Relaxed structures: IrRhPt6

One point defect at a time was put into IrRhPt6: Pt vacancy (site 1 of 2); O interstitial. The perfect cell has 24 atoms. Its lattice was held, and the atoms relaxed.

A neutral Pt vacancy (site 1 of 2) in IrRhPt6 (P-6m2), 24-atom cell, relaxed in r2SCAN (doubtful: the cells may differ in a second way, such as a distortion that only some of them made, so their differences needn't come from the stated change):
23
Lattice="2.7319 -4.7318 -4.6578 -5.4638 0 -4.6578 2.7319 4.7318 -4.6578" pbc="T T T"
Pt 1.659 -0.63 -9.392
Pt 0.293 1.731 -9.406
Ir 0.269 -2.991 -9.301
Pt -1.068 -0.626 -9.328
Pt 4.387 -0.612 -9.303
Ir -2.428 1.753 -9.316
Pt -2.448 -2.98 -9.239
Pt 0.981 -4.116 -6.99
Rh -3.028 -1.77 -6.978
Pt -0.342 -1.825 -6.983
Rh 2.423 -1.756 -6.987
Pt -1.691 0.626 -6.988
Pt 1.048 0.603 -7.036
Pt 3.823 0.65 -6.984
Pt -2.99 2.985 -6.99
Rh -0.315 2.995 -6.995
Pt 2.428 2.955 -6.986
Ir 0.276 -3.004 -4.673
Pt -1.095 -0.632 -4.658
Pt 1.658 -0.631 -4.656
Pt 0.282 1.752 -4.659
Pt -3.818 -0.612 -4.567
Pt 1.046 0.607 -2.28

A neutral Pt vacancy (site 1 of 2) in IrRhPt6 (P-6m2), 24-atom cell, relaxed in PBEsol:
23
Lattice="2.7252 -4.7202 -4.603 -5.4504 0 -4.603 2.7252 4.7202 -4.603" pbc="T T T"
Pt 0.006 -1.562 -11.509
Pt -1.35 0.786 -11.506
Pt 1.385 -0.753 -9.282
Pt 0.043 1.591 -9.294
Ir 0.025 -3.132 -9.185
Pt -1.344 -0.786 -9.208
Pt 4.098 -0.771 -9.204
Ir -2.701 1.588 -9.206
Pt -2.685 -3.144 -9.13
Pt -1.326 3.962 -9.118
Pt 1.348 0.781 -6.953
Pt 1.229 -3.947 -6.897
Pt -0.078 -1.682 -6.912
Rh -2.726 -1.615 -6.906
Rh 2.702 -1.587 -6.905
Pt -4.1 0.777 -6.856
Pt -1.386 0.786 -6.92
Pt 2.713 3.127 -6.889
Rh -0.037 3.167 -6.903
Ir 0.025 -3.133 -4.624
Pt -1.352 -0.781 -4.603
Pt 1.391 -0.782 -4.613
Pt 0.018 1.596 -4.593

A neutral O interstitial in IrRhPt6 (P-6m2), 24-atom cell, relaxed in r2SCAN (doubtful: the cells may differ in a second way, such as a distortion that only some of them made, so their differences needn't come from the stated change):
25
Lattice="2.7319 -4.7318 -4.6578 -5.4638 0 -4.6578 2.7319 4.7318 -4.6578" pbc="T T T"
Pt -1.115 0.925 -11.77
Pt 1.531 0.575 -11.627
O -1.253 -0.945 -11.195
Pt 3.726 -0.665 -9.368
Ir -0.348 -3.066 -9.261
Pt 1.053 -0.653 -9.255
Pt -0.353 1.729 -9.34
Ir 2.384 1.711 -9.298
Pt -1.741 4.082 -9.317
Pt -1.663 -0.674 -9.199
Rh 2.692 -1.896 -7.163
Pt 0.118 -1.843 -6.955
Rh -2.533 -1.652 -6.987
Pt -1.037 0.534 -6.995
Pt 1.676 0.626 -6.979
Pt -3.864 0.68 -6.997
Rh 0.288 2.921 -7.033
Pt -2.275 2.794 -6.933
Pt 2.419 -2.976 -4.799
Pt -0.347 1.669 -4.751
Pt -1.737 -0.676 -4.685
Pt 1.046 -0.648 -4.684
Ir 2.377 1.735 -4.66
Pt -1.229 0.545 -2.392
Pt 0.184 -1.679 -2.341

A neutral O interstitial in IrRhPt6 (P-6m2), 24-atom cell, relaxed in PBEsol:
25
Lattice="2.7252 -4.7202 -4.603 -5.4504 0 -4.603 2.7252 4.7202 -4.603" pbc="T T T"
Pt 1.244 0.718 -11.534
O -1.41 -0.831 -11.068
Ir -0.09 -3.186 -9.199
Pt 1.278 -0.81 -9.214
Pt -0.081 1.539 -9.212
Ir 2.648 1.52 -9.242
Pt -1.465 3.911 -9.241
Pt -1.471 -0.823 -9.044
Rh 2.425 -1.757 -6.961
Rh 0.082 3.036 -6.958
Pt -0.132 -1.704 -6.88
Rh -2.777 -1.47 -6.875
Pt -1.247 0.679 -6.872
Pt 1.441 0.739 -6.927
Pt -4.065 0.858 -6.936
Pt 4.044 1.113 -6.941
Pt -2.45 2.924 -6.922
Pt 2.65 -3.192 -4.668
Pt 1.262 3.885 -4.682
Pt -1.457 -0.828 -4.621
Pt 1.3 -0.822 -4.641
Pt -0.065 1.55 -4.619
Ir 2.633 1.555 -4.64
Pt -0.038 -1.444 -2.366
Pt -1.536 0.709 -2.348
